Relaxed structures from a DFT study of Sr on Ba's site in BaTiO3 (R3m)

They can include metastable forms and reference structures, such as a clean host or a free molecule. Learned potentials proposed many of the starting structures, and made any amorphous part.

A periodic cell (Ba11O36SrTi12), relaxed in r2SCAN:
60
Lattice="-5.6797 6.5584 -4.6628 2.8399 8.198 4.6628 5.6797 6.5584 -4.6628" pbc="T T T"
O -2.843 9.807 -6.899
O 2.844 9.807 -6.9
O -1.386 12.315 -6.92
O 1.394 12.317 -6.927
O 0.004 14.731 -6.922
O 1.453 17.235 -6.9
Ti 0.003 13.105 -5.935
Ba -2.84 11.47 -4.66
Ba 2.847 11.468 -4.666
Ba 0.001 16.392 -4.664
O -2.873 6.544 -4.574
O 2.875 6.539 -4.569
O -4.292 9 -4.577
O -1.394 9.031 -4.563
O 1.401 9.031 -4.567
O 4.299 8.994 -4.573
O 0.006 11.456 -4.587
O 1.455 13.954 -4.581
O 4.236 13.953 -4.573
O 2.844 16.38 -4.567
O 1.418 18.895 -4.576
Ti 0.005 9.836 -3.579
Ti 5.683 9.802 -3.586
Ti 2.839 14.745 -3.576
Ba -0.003 3.285 -2.337
Ba -2.839 8.201 -2.331
Ba 2.842 8.196 -2.327
Ba -0.003 13.111 -2.34
Ba 5.682 13.104 -2.335
Ba 2.839 18.025 -2.331
O -1.396 5.764 -2.243
O 1.403 5.763 -2.245
O 0.004 8.18 -2.235
O -1.439 10.688 -2.241
O 1.445 10.674 -2.241
O 4.228 10.666 -2.243
O -2.838 13.124 -2.206
O 2.841 13.093 -2.246
O -1.421 15.575 -2.209
O 1.384 15.582 -2.24
O 4.296 15.581 -2.232
Ti 0.002 6.557 -1.247
Ti -2.84 11.48 -1.235
Ti 2.84 11.47 -1.247
Ti -0.018 16.384 -1.242
Ti 5.694 16.385 -1.244
Ba 0 9.839 0.006
Ba 2.84 14.754 0
O 0.001 4.879 0.085
O 1.442 7.389 0.102
O 4.233 7.396 0.09
O 2.839 9.818 0.102
O -1.417 12.341 0.092
O 1.384 12.325 0.08
O 4.294 12.318 0.083
Ti 2.841 8.19 1.098
Ti -0.02 13.129 1.074
Ti 5.697 13.127 1.075
O 1.421 9.017 2.455
Sr 2.836 8.185 4.595

A periodic cell (Ba11O36SrTi12, charge +2), relaxed in r2SCAN:
60
Lattice="-5.6797 6.5584 -4.6628 2.8399 8.198 4.6628 5.6797 6.5584 -4.6628" pbc="T T T"
Ba -0.023 9.862 -6.978
O -2.809 9.802 -6.931
O 2.815 9.828 -6.936
O 1.383 12.311 -6.95
O -0.007 14.711 -6.94
O -1.427 12.279 -6.77
O 1.46 17.27 -6.834
Ti -0.033 13.095 -5.94
Sr -5.57 6.636 -4.719
O -2.868 6.57 -4.594
O 1.46 8.923 -4.568
O -4.285 9.021 -4.572
O -1.374 9.004 -4.575
O 4.277 8.962 -4.594
O 0.064 11.394 -4.556
Ba -2.843 11.467 -4.605
Ba 2.832 11.497 -4.648
O -1.408 13.968 -4.556
O 1.476 13.979 -4.567
O 4.257 13.966 -4.598
O 2.821 16.448 -4.532
Ti 0.041 9.783 -3.605
Ti 5.651 9.797 -3.585
Ti 2.808 14.782 -3.559
Ti 2.594 4.779 -3.276
Ba 0.031 13.099 -2.356
O 1.399 5.757 -2.258
Ba -2.869 8.194 -2.317
Ba 2.864 8.166 -2.301
O -1.413 10.651 -2.261
Ba 5.662 13.097 -2.349
O -1.41 5.762 -2.235
O 0.007 8.155 -2.231
O 1.456 10.636 -2.238
O 4.234 10.655 -2.245
O -2.795 13.107 -2.234
O 2.848 13.084 -2.239
O -1.396 15.592 -2.191
O 1.405 15.575 -2.241
O 4.317 15.564 -2.201
Ti 2.84 11.44 -1.254
Ti -2.717 11.456 -1.306
Ti 5.695 16.472 -1.318
Ti -0.107 6.603 -1.188
Ti -0.007 16.296 -1.189
Ba 0.018 9.831 -0.006
Ba 5.653 9.813 -0.002
O 6.901 13.022 0.048
Ba 2.815 14.721 0.005
O -0.01 4.857 0.086
O 1.452 7.372 0.098
O 2.838 9.803 0.091
O 1.327 12.331 0.093
O 4.239 12.285 0.147
O -1.481 12.363 0.084
O 6.126 14.334 0.088
Ti 2.833 8.17 1.095
Ti -0.054 13.126 1.073
Ba 2.78 11.447 2.343
O 1.426 9.04 2.43

A periodic cell (Ba11O36SrTi12, charge +2), relaxed in r2SCAN:
60
Lattice="-5.6797 6.5584 -4.6628 2.8399 8.198 4.6628 5.6797 6.5584 -4.6628" pbc="T T T"
O 0.014 14.689 -6.956
O -2.794 9.775 -6.93
Ba 0.005 9.791 -6.887
O 2.803 9.812 -6.93
O -1.39 12.288 -6.899
O 1.41 12.296 -6.895
Ti 0.008 13.112 -5.938
Ba 0.003 6.553 -4.657
Ba -2.817 11.467 -4.707
Ba 0.004 16.393 -4.659
O -2.947 6.502 -4.567
O 2.947 6.5 -4.56
O -1.404 8.99 -4.557
O 1.413 8.991 -4.556
O 4.291 9.009 -4.606
O 0.003 11.417 -4.554
Ba 2.834 11.472 -4.618
O 1.447 13.927 -4.559
O 4.282 13.901 -4.594
O 2.846 16.311 -4.59
O 2.036 18.986 -4.572
Ti 0.021 9.818 -3.575
Ti 5.666 9.834 -3.617
Ti 2.78 14.786 -3.55
Ti -2.707 5.04 -3.369
Ti 2.722 5.041 -3.386
O -1.429 5.734 -2.29
O 1.443 5.729 -2.295
Ba -2.85 8.199 -2.323
Ba 2.866 8.225 -2.317
O 7.064 10.641 -2.275
O 4.234 10.659 -2.253
Ba 0.026 13.118 -2.312
Ba 5.663 13.134 -2.289
O -0.002 8.142 -2.224
O -1.383 10.65 -2.247
O 1.455 10.652 -2.232
O 2.849 13.072 -2.208
O -1.431 15.552 -2.231
O 1.397 15.553 -2.246
O 4.302 15.564 -2.236
Ti -2.845 11.432 -1.458
Ti 2.845 11.442 -1.261
Ti -0.014 16.385 -1.209
Ti 5.698 16.375 -1.237
Ti 0.004 6.698 -1.055
Sr -0.004 0.133 -0.013
O 1.39 2.453 0.048
O 1.398 7.393 0.033
Ba 0.001 9.875 0.04
O 0.009 4.881 0.06
O 4.247 7.431 0.066
O 2.84 9.829 0.104
O 1.262 12.313 0.098
O 4.431 12.302 0.096
O -2.112 12.451 0.099
Ti 2.911 8.215 1.127
O 2.831 6.497 2.253
Ba 2.849 11.475 2.325
O 1.425 9.011 2.441

A periodic cell (Ba25O78SrTi26), relaxed in r2SCAN:
130
Lattice="-2.8399 11.4772 -4.6628 -8.5196 -1.6396 -9.3255 -5.6797 6.5584 9.3255" pbc="T T T"
O -9.918 4.111 -11.557
O -9.97 9.037 -11.585
Ti -11.359 9.83 -10.601
Ba -8.52 8.197 -9.325
O -8.521 3.232 -9.231
O -9.963 5.746 -9.224
O -11.359 8.168 -9.238
O -12.804 10.67 -9.239
O -9.914 10.674 -9.237
O -7.122 10.67 -9.226
O -14.2 13.09 -9.227
Ti -8.521 1.602 -8.247
Ti -11.359 6.553 -8.242
Ti -8.519 11.472 -8.242
Ba -8.522 4.908 -6.993
Ba -11.359 9.835 -6.996
Ba -5.678 9.835 -6.992
O -8.52 -0.036 -6.922
O -9.967 2.46 -6.898
O -7.073 2.464 -6.897
O -11.36 4.888 -6.894
O -5.682 4.892 -6.894
O -12.803 7.393 -6.896
O -9.915 7.391 -6.894
O -7.127 7.387 -6.896
O -8.523 9.809 -6.899
O -12.75 12.31 -6.899
O -9.962 12.311 -6.894
Ti -11.358 3.269 -5.909
Ti -5.682 3.272 -5.909
Ti -8.518 8.194 -5.908
Ti -11.359 13.115 -5.908
Ba -8.519 1.634 -4.663
Ba -11.361 6.554 -4.657
Ba -5.676 6.56 -4.658
Ba -14.201 11.483 -4.66
Ba -8.513 11.474 -4.662
O -5.676 1.615 -4.559
O -9.91 4.109 -4.568
O -7.123 4.112 -4.564
O -4.234 4.115 -4.562
O -8.518 6.533 -4.561
O -12.756 9.035 -4.568
O -9.962 9.03 -4.561
O -7.058 9.039 -4.568
O -4.257 9.062 -4.566
O -11.357 11.452 -4.564
O -5.642 11.458 -4.566
O -15.62 13.985 -4.565
O -12.819 13.96 -4.568
O -9.917 13.952 -4.564
Ti -8.518 4.914 -3.576
Ti -2.837 4.918 -3.574
Ti -11.362 9.833 -3.578
Ti -5.657 9.849 -3.586
Ti -14.221 14.771 -3.585
Ba -11.361 3.279 -2.329
Ba -5.672 3.276 -2.325
Ba -14.198 8.195 -2.329
Ba -8.517 8.196 -2.33
Ba -2.839 8.195 -2.332
O -4.229 10.677 -2.259
Ba -11.365 13.119 -2.33
Ba -5.683 13.114 -2.327
O -4.222 0.826 -2.229
O -2.828 3.242 -2.23
O -8.517 3.251 -2.236
O -12.785 5.735 -2.196
O -9.977 5.747 -2.229
O -4.282 5.748 -2.227
O -7.076 5.754 -2.232
O -11.372 8.164 -2.231
O -5.67 8.175 -2.236
O -12.804 10.674 -2.235
O -9.916 10.668 -2.233
O -7.12 10.677 -2.236
O -14.208 13.092 -2.235
O -8.525 13.091 -2.231
O -12.761 15.599 -2.237
Ti -2.821 1.623 -1.238
Ti -11.379 6.546 -1.238
Ti -5.678 6.558 -1.248
Ti -14.202 11.474 -1.248
Ti -8.521 11.472 -1.246
Ba -8.524 4.918 0.001
Ba -2.837 4.91 0.006
Ba -11.364 9.833 0.003
Ba -5.682 9.838 0.002
Ba -8.522 14.757 0.007
O -1.385 2.431 0.097
O -4.28 2.469 0.103
O -11.398 4.902 0.096
O -5.681 4.893 0.098
O -12.817 7.351 0.097
O -9.921 7.392 0.102
O -7.125 7.394 0.099
O -4.236 7.389 0.101
O -8.522 9.812 0.096
O -12.759 12.308 0.099
O -9.966 12.308 0.101
O -7.079 12.313 0.102
O -11.365 14.726 0.094
Ti -5.68 3.278 1.086
Ti -8.523 8.197 1.087
Ti -11.362 13.112 1.085
Ti -5.677 13.113 1.081
Ba -11.358 6.558 2.336
Ba -5.679 6.557 2.341
Ba -8.52 11.481 2.337
O -7.126 4.113 2.431
O -4.24 4.113 2.433
O -8.517 6.534 2.433
O -9.96 9.033 2.434
O -7.075 9.034 2.431
O -5.68 11.454 2.429
O -9.913 13.965 2.433
O -7.125 13.964 2.434
O -8.519 16.402 2.467
Ti -8.522 4.916 3.417
Ti -5.679 9.837 3.418
Ti -8.518 14.772 3.429
Ba -8.514 8.196 4.672
O -4.282 5.75 4.773
O -7.074 5.751 4.773
O -5.679 8.171 4.771
O -7.122 10.676 4.76
O -8.52 13.097 4.766
Ti -5.678 6.551 5.767
O -7.093 7.372 7.13
Sr -5.68 6.551 9.27

A periodic cell (Ba25O78SrTi26, charge +2), relaxed in r2SCAN:
130
Lattice="-2.8399 11.4772 -4.6628 -8.5196 -1.6396 -9.3255 -5.6797 6.5584 9.3255" pbc="T T T"
O -9.933 4.133 -11.559
O -9.991 9.026 -11.592
Ti -11.383 9.824 -10.588
Ba -8.536 8.21 -9.322
O -8.542 3.221 -9.231
O -9.962 5.748 -9.227
O -11.342 8.162 -9.199
O -12.781 10.682 -9.215
O -9.898 10.68 -9.218
O -7.116 10.673 -9.227
O -14.198 13.082 -9.238
Ti -8.534 1.609 -8.241
Ti -11.362 6.552 -8.233
Ti -8.519 11.468 -8.244
Ba -8.535 4.9 -6.989
Ba -11.359 9.83 -6.989
Ba -5.688 9.846 -7.02
O -8.54 -0.047 -6.932
O -9.972 2.449 -6.904
O -7.081 2.463 -6.896
O -11.359 4.88 -6.895
O -5.68 4.895 -6.896
O -12.808 7.393 -6.885
O -9.915 7.38 -6.873
O -7.116 7.386 -6.885
O -8.514 9.8 -6.871
O -12.754 12.313 -6.892
O -9.959 12.307 -6.885
Ti -11.363 3.268 -5.908
Ti -5.687 3.271 -5.914
Ti -8.545 8.185 -5.893
Ti -11.364 13.105 -5.917
Ba -8.511 1.631 -4.664
Ba -11.371 6.546 -4.653
Ba -5.713 6.523 -4.657
Ba -14.182 11.483 -4.651
Ba -8.564 11.468 -4.658
O -9.907 4.101 -4.568
O -7.116 4.115 -4.563
O -4.235 4.151 -4.563
O -12.764 9.044 -4.561
O -4.451 9.74 -4.592
O -5.228 11.042 -4.57
O -11.354 11.457 -4.553
O -15.684 13.992 -4.575
O -12.85 13.963 -4.563
O -9.898 13.952 -4.552
O -5.661 1.62 -4.546
O -8.525 6.523 -4.548
O -9.978 9.029 -4.547
O -7.114 9.007 -4.489
Ti -8.527 4.901 -3.582
Ti -2.85 4.984 -3.602
Ti -11.378 9.829 -3.57
Ti -14.239 14.775 -3.576
Ti -5.924 9.702 -3.246
Ba -11.329 3.298 -2.345
Ba -5.684 3.252 -2.333
O -2.832 3.287 -2.26
Ba -8.616 8.142 -2.273
Ba -14.177 8.221 -2.339
Ba -2.843 8.225 -2.286
Ba -11.4 13.136 -2.327
Ba -5.664 13.108 -2.301
O -4.186 0.819 -2.168
O -8.508 3.252 -2.225
O -9.978 5.744 -2.222
O -7.069 5.749 -2.21
O -12.77 5.752 -2.205
O -4.289 5.754 -2.218
O -11.378 8.175 -2.221
O -5.658 8.163 -2.249
O -12.817 10.688 -2.225
O -9.922 10.684 -2.207
O -7.13 10.696 -2.247
O -14.229 13.101 -2.238
O -8.532 13.097 -2.228
O -12.774 15.601 -2.236
O -4.278 10.648 -2.092
Ti -2.781 1.746 -1.317
Ti -14.224 11.487 -1.251
Ti -5.683 6.438 -1.164
Ti -11.38 6.548 -1.233
Ti -8.634 11.529 -1.155
Sr -14.071 5.009 -0.063
Ba -8.539 4.903 0.022
Ba -2.827 4.924 0.03
Ba -11.397 9.829 0.02
Ba -8.527 14.78 -0.007
O -4.243 2.396 0.126
O -1.414 2.399 0.085
O -11.41 4.904 0.097
O -5.657 4.884 0.081
O -12.828 7.356 0.097
O -9.927 7.393 0.114
O -7.127 7.389 0.102
O -4.241 7.388 0.106
O -8.525 9.816 0.096
Ba -5.689 9.824 0.097
O -12.752 12.32 0.115
O -9.942 12.311 0.102
O -7.071 12.306 0.095
O -11.361 14.716 0.103
Ti -5.666 3.227 1.112
Ti -8.531 8.196 1.095
Ti -11.414 13.139 1.119
Ti -5.651 13.099 1.064
Ba -11.372 6.557 2.346
Ba -8.528 11.475 2.346
O -7.123 4.11 2.423
O -4.241 4.102 2.424
O -8.523 6.536 2.429
Ba -5.682 6.553 2.355
O -9.963 9.037 2.433
O -7.082 9.04 2.445
O -5.681 11.458 2.433
O -7.097 13.954 2.404
O -8.483 16.407 2.431
O -9.909 14.012 2.493
Ti -8.399 14.764 3.346
Ti -8.528 4.926 3.406
Ti -5.676 9.835 3.429
Ba -8.519 8.207 4.651
O -7.076 5.761 4.762
O -4.282 5.76 4.76
O -5.684 8.195 4.767
O -7.144 10.736 4.76
O -8.575 13.204 4.782
Ti -5.682 6.563 5.758
O -7.081 7.414 7.098

A periodic cell (Ba11O36SrTi12, charge +2), relaxed in HSE06:
60
Lattice="-5.6797 6.5584 -4.6628 2.8399 8.198 4.6628 5.6797 6.5584 -4.6628" pbc="T T T"
Ba -0.014 9.861 -6.983
O -2.803 9.803 -6.927
O 2.809 9.825 -6.93
O 1.37 12.315 -6.933
O -0.018 14.705 -6.927
O 1.487 17.282 -6.798
O -1.409 12.291 -6.743
Ti -0.024 13.106 -5.967
Ba 2.83 11.495 -4.659
O -2.875 6.562 -4.588
O 1.454 8.921 -4.552
O -1.35 9.013 -4.564
O 4.281 8.979 -4.574
O 0.073 11.377 -4.552
Ba -2.857 11.463 -4.609
O 4.255 13.972 -4.584
O -1.42 13.973 -4.537
O 1.504 13.989 -4.549
O 2.837 16.43 -4.511
Ti 0.05 9.785 -3.639
Ti 5.65 9.804 -3.63
Ti 2.829 14.789 -3.6
Ti 2.56 4.767 -3.275
Ba 0.044 13.096 -2.387
Ba 5.68 13.099 -2.357
Ba -2.88 8.203 -2.346
Ba 2.858 8.175 -2.306
O -1.405 10.653 -2.26
O -1.401 5.777 -2.217
O 1.395 5.756 -2.246
O 0.006 8.138 -2.217
O 1.473 10.64 -2.221
O 4.235 10.658 -2.22
O -2.779 13.092 -2.223
O 2.855 13.063 -2.216
O -1.373 15.607 -2.182
O 1.391 15.586 -2.225
O 4.329 15.572 -2.179
Ti 2.845 11.434 -1.294
Ti -2.698 11.459 -1.341
Ti 5.688 16.483 -1.344
Ti -0.118 6.612 -1.225
Ti -0.001 16.29 -1.224
Sr -2.743 14.838 -0.091
Ba 0.033 9.819 -0.027
Ba 5.651 9.778 -0.033
Ba 2.794 14.72 -0.019
O 1.383 2.471 0.108
O -0.02 4.85 0.106
O 1.47 7.376 0.116
O 2.838 9.786 0.112
O 1.303 12.34 0.112
O -1.48 12.359 0.094
O 6.863 13.044 0.067
O 6.105 14.307 0.108
O 4.231 12.273 0.185
Ti -0.071 13.127 1.028
Ti 2.834 8.169 1.058
Ba 2.757 11.436 2.344
O 1.412 9.058 2.453

A periodic cell (Ba11O36SrTi12), relaxed in HSE06:
60
Lattice="-5.6797 6.5584 -4.6628 2.8399 8.198 4.6628 5.6797 6.5584 -4.6628" pbc="T T T"
O -2.841 9.788 -6.879
O 2.85 9.787 -6.882
O -1.38 12.317 -6.899
O 1.384 12.318 -6.901
O 0 14.721 -6.899
O 1.465 17.246 -6.882
Ti 0.001 13.106 -5.978
Ba 2.839 11.476 -4.686
O -2.869 6.532 -4.551
O -4.298 9.011 -4.556
O 4.304 9.005 -4.556
O -0.001 11.44 -4.564
O 1.462 13.962 -4.559
O 4.228 13.958 -4.553
O 1.409 18.899 -4.553
O 2.875 6.523 -4.55
O -1.385 9.041 -4.543
O 1.388 9.038 -4.545
O 2.845 16.367 -4.547
Ti 0.002 9.834 -3.617
Ti 5.679 9.796 -3.626
Ti 2.839 14.744 -3.621
Ba 0.005 13.118 -2.353
Ba 5.683 13.107 -2.359
Ba -2.843 8.198 -2.345
Ba 2.84 8.194 -2.344
Ba 2.845 18.026 -2.348
O -1.382 5.767 -2.223
O 1.388 5.768 -2.225
O 0 8.164 -2.216
O -1.454 10.699 -2.221
O 1.456 10.681 -2.219
O 4.217 10.674 -2.224
O -2.837 13.111 -2.189
O 2.843 13.081 -2.228
O -1.409 15.582 -2.192
O 1.377 15.592 -2.221
O 4.311 15.588 -2.217
Ti 0.001 6.555 -1.286
Ti -2.84 11.485 -1.276
Ti 2.839 11.475 -1.288
Ti -0.016 16.379 -1.282
Ti 5.693 16.38 -1.28
Ba 2.832 4.92 -0.024
Ba 0.001 9.837 -0.023
Ba 5.681 9.836 -0.022
Ba 2.841 14.755 -0.027
O -0.003 4.857 0.102
O 1.455 7.399 0.123
O 4.222 7.403 0.113
O 2.838 9.805 0.121
O -1.405 12.34 0.112
O 1.372 12.331 0.108
O 4.31 12.326 0.103
Ti -0.024 13.13 1.037
Ti 5.698 13.124 1.038
Ti 2.84 8.192 1.056
Ba 2.847 11.48 2.303
O 1.411 9.026 2.474
Sr 2.842 8.189 4.578

A periodic cell (Ba11O36SrTi12, charge +1, net moment 1 μB), relaxed in HSE06:
60
Lattice="-5.6797 6.5584 -4.6628 2.8399 8.198 4.6628 5.6797 6.5584 -4.6628" pbc="T T T"
Ba 0.026 9.833 -6.975
O -2.81 9.818 -6.939
O 2.849 9.788 -6.886
O -1.371 12.311 -6.872
O 1.392 12.317 -6.922
O 0.002 14.711 -6.912
O 1.473 17.227 -6.892
Ti -0.001 13.103 -5.982
Ba -2.829 11.474 -4.662
Ba 2.846 11.47 -4.682
O 2.962 6.425 -4.56
O -2.871 6.546 -4.581
O -1.368 9.037 -4.56
O 4.311 9.001 -4.559
O 0.035 11.427 -4.568
O 1.48 13.976 -4.564
O 4.242 13.968 -4.578
O 1.408 9.002 -4.547
O -1.459 13.956 -4.533
O 2.83 16.403 -4.545
O 1.42 18.884 -4.549
Ti 0.017 9.834 -3.629
Ti 5.688 9.814 -3.632
Ti 2.829 14.755 -3.616
Ti 2.673 4.956 -3.469
Ba -2.852 8.195 -2.369
Ba -0.006 13.113 -2.363
Ba 5.661 13.106 -2.35
O 1.428 5.751 -2.254
Ba 2.857 8.208 -2.347
O -1.368 5.779 -2.218
O 0.016 8.151 -2.213
O -1.432 10.677 -2.246
O 1.459 10.678 -2.226
O 4.218 10.686 -2.219
O 2.836 13.092 -2.243
O -1.392 15.6 -2.2
O 1.38 15.594 -2.238
O 4.32 15.585 -2.211
O -2.872 13.099 -2.127
Ti -0.056 6.596 -1.252
Ti -2.8 11.431 -1.299
Ti 2.824 11.481 -1.296
Ti -0.01 16.376 -1.288
Ti 5.703 16.395 -1.286
Ba 0.01 9.845 -0.015
Ba 5.645 9.81 -0.036
Ba 2.809 14.763 -0.03
O 1.387 2.467 0.081
O 0.005 4.863 0.093
O 1.457 7.383 0.121
O 2.831 9.792 0.109
O -1.398 12.334 0.107
O 1.369 12.339 0.097
O 4.283 12.328 0.124
Ti -0.034 13.132 1.019
Ti 2.822 8.198 1.059
Ba 2.804 11.468 2.308
O 1.421 9.029 2.461
Sr 2.865 8.25 4.588

A periodic cell (Ba11O36SrTi12, charge +2), relaxed in DD-RSH-CAM:
60
Lattice="-5.6797 6.5584 -4.6628 2.8399 8.198 4.6628 5.6797 6.5584 -4.6628" pbc="T T T"
Ba -0.022 9.864 -6.983
O -2.817 9.804 -6.918
O 2.8 9.828 -6.936
O 1.368 12.32 -6.938
O -0.019 14.702 -6.922
O 1.512 17.288 -6.787
O -1.411 12.29 -6.734
Ti -0.029 13.101 -5.977
Ba 2.833 11.503 -4.663
Ba -0.018 16.339 -4.694
O -2.88 6.563 -4.594
O 1.452 8.929 -4.563
O -1.347 9.015 -4.562
O 4.275 8.983 -4.581
Ba -2.856 11.467 -4.606
O 4.263 13.972 -4.585
O 0.078 11.37 -4.55
O -1.416 13.978 -4.535
O 1.516 13.994 -4.549
O 2.857 16.417 -4.513
Ti 0.047 9.786 -3.643
Ti 5.635 9.794 -3.635
Ti 2.842 14.794 -3.607
Ti 2.544 4.757 -3.271
Ba -2.879 8.207 -2.351
Ba 0.061 13.099 -2.393
Ba 2.858 8.171 -2.309
O -1.388 10.658 -2.266
Ba 5.69 13.098 -2.349
O 1.386 5.747 -2.241
O -1.398 5.79 -2.213
O 0.011 8.132 -2.216
O 1.486 10.64 -2.223
O 4.237 10.653 -2.217
O -2.769 13.092 -2.222
O 2.864 13.053 -2.212
O -1.375 15.605 -2.181
O 1.385 15.589 -2.221
O 4.327 15.579 -2.185
Ti 2.857 11.433 -1.299
Ti -2.676 11.46 -1.348
Ti 5.677 16.495 -1.35
Ti -0.117 6.612 -1.227
Ti -0.008 16.287 -1.229
Ba 0.047 9.819 -0.03
Ba 2.792 14.722 -0.026
O 1.369 2.469 0.111
O -0.021 4.837 0.113
O 1.479 7.379 0.121
O 2.841 9.78 0.112
O 1.289 12.349 0.115
O -1.481 12.36 0.088
O 6.839 13.047 0.091
O 6.082 14.295 0.134
O 4.222 12.268 0.195
Ti -0.08 13.129 1.025
Ti 2.842 8.168 1.054
Ba 2.742 11.433 2.337
O 1.4 9.063 2.459
Sr 2.919 8.277 4.56

A periodic cell (Ba11O36SrTi12), relaxed in DD-RSH-CAM:
60
Lattice="-5.6797 6.5584 -4.6628 2.8399 8.198 4.6628 5.6797 6.5584 -4.6628" pbc="T T T"
O -2.843 9.781 -6.876
O 2.85 9.779 -6.88
O -1.376 12.318 -6.898
O 1.38 12.32 -6.9
O 0.002 14.717 -6.898
O 1.471 17.249 -6.88
Ti 0.001 13.106 -5.984
Ba 2.841 11.477 -4.689
O -4.301 9.012 -4.554
O 4.308 9.008 -4.555
O 0 11.435 -4.562
O 1.466 13.964 -4.557
O 4.224 13.96 -4.551
O 1.405 18.9 -4.552
O -2.87 6.527 -4.55
O 2.874 6.518 -4.548
O -1.38 9.044 -4.541
O 1.383 9.041 -4.543
O 2.844 16.362 -4.545
Ti 0.002 9.835 -3.62
Ti 5.679 9.795 -3.629
Ti 2.84 14.745 -3.624
Ba 0.003 13.119 -2.354
Ba 5.683 13.107 -2.359
Ba -2.84 8.197 -2.347
Ba 2.843 8.194 -2.348
Ba 2.843 18.028 -2.35
O -1.377 5.769 -2.221
O 1.384 5.77 -2.222
O 0.002 8.159 -2.214
O -1.459 10.703 -2.219
O 1.46 10.684 -2.218
O 4.212 10.676 -2.221
O -2.838 13.106 -2.188
O 2.843 13.077 -2.226
O -1.406 15.584 -2.191
O 1.371 15.594 -2.219
O 4.315 15.591 -2.215
Ti 0.001 6.556 -1.289
Ti -2.84 11.488 -1.278
Ti 2.839 11.477 -1.292
Ti -0.017 16.378 -1.283
Ti 5.695 16.379 -1.281
Ba 2.835 4.92 -0.028
Ba 0 9.838 -0.026
Ba 5.68 9.837 -0.024
Ba 2.84 14.755 -0.027
O -0.001 4.851 0.104
O 1.46 7.401 0.124
O 4.217 7.406 0.115
O 2.837 9.8 0.122
O -1.401 12.342 0.114
O 1.366 12.333 0.11
O 4.315 12.329 0.106
Ti -0.025 13.131 1.034
Ti 5.7 13.125 1.035
Ti 2.84 8.193 1.054
Ba 2.846 11.48 2.301
O 1.407 9.028 2.475
Sr 2.841 8.188 4.57

A periodic cell (Ba11O36SrTi12, charge +1, net moment 1 μB), relaxed in DD-RSH-CAM:
60
Lattice="-5.6797 6.5584 -4.6628 2.8399 8.198 4.6628 5.6797 6.5584 -4.6628" pbc="T T T"
Ba 0.034 9.83 -6.983
O -2.816 9.815 -6.933
O 2.851 9.775 -6.88
O -1.374 12.311 -6.873
O 1.39 12.319 -6.921
O 0.004 14.705 -6.911
O 1.486 17.22 -6.891
Ti -0.004 13.097 -5.995
Ba 2.847 11.467 -4.691
O -2.871 6.538 -4.583
O -1.363 9.044 -4.557
O 4.318 9 -4.555
O 0.032 11.421 -4.568
O 1.489 13.979 -4.568
O 4.243 13.964 -4.573
O 2.838 16.391 -4.551
O 2.944 6.426 -4.538
O 1.402 9.012 -4.549
O 1.421 18.871 -4.545
Ti 0.018 9.838 -3.63
Ti 5.691 9.813 -3.635
Ti 2.829 14.758 -3.621
Ti 2.661 4.97 -3.467
Ba -2.851 8.191 -2.374
Ba 0.001 13.124 -2.375
O 1.415 5.754 -2.253
Ba 2.854 8.214 -2.343
Ba 5.671 13.105 -2.34
O -1.363 5.786 -2.216
O 0.012 8.145 -2.207
O -1.428 10.679 -2.247
O 1.464 10.686 -2.224
O 4.212 10.689 -2.217
O 2.838 13.086 -2.245
O -1.391 15.602 -2.198
O 1.376 15.598 -2.238
O 4.326 15.585 -2.209
O -2.865 13.085 -2.123
Ti -2.792 11.427 -1.307
Ti 2.83 11.486 -1.298
Ti -0.009 16.384 -1.299
Ti 5.706 16.388 -1.286
Ti -0.063 6.6 -1.248
Ba 2.841 4.922 -0.008
Ba 0.017 9.845 -0.009
Ba 5.644 9.812 -0.041
Ba 2.808 14.77 -0.043
O 1.382 2.459 0.083
O 0.003 4.858 0.1
O 1.456 7.386 0.126
O 4.215 7.404 0.13
O 2.83 9.789 0.117
O -1.39 12.329 0.1
O 1.362 12.345 0.098
O 4.28 12.335 0.134
Ti -0.043 13.132 1.014
Ti 2.82 8.2 1.056
Ba 2.798 11.47 2.311
O 1.423 9.025 2.47
Sr 2.866 8.254 4.578
